Relaxed structures: Rh

In pure Rh, every Rh atom was replaced by Co or Pt. Each began in the structure of Rh, and the atoms and the lattice relaxed within its symmetry.

Co (Fm-3m), spin-polarized, relaxed in LAK (VASP):
{"group": "Fm-3m", "cell": {"a": 3.59}, "sites": [["Co", "4a", 0, 0, 0]]}
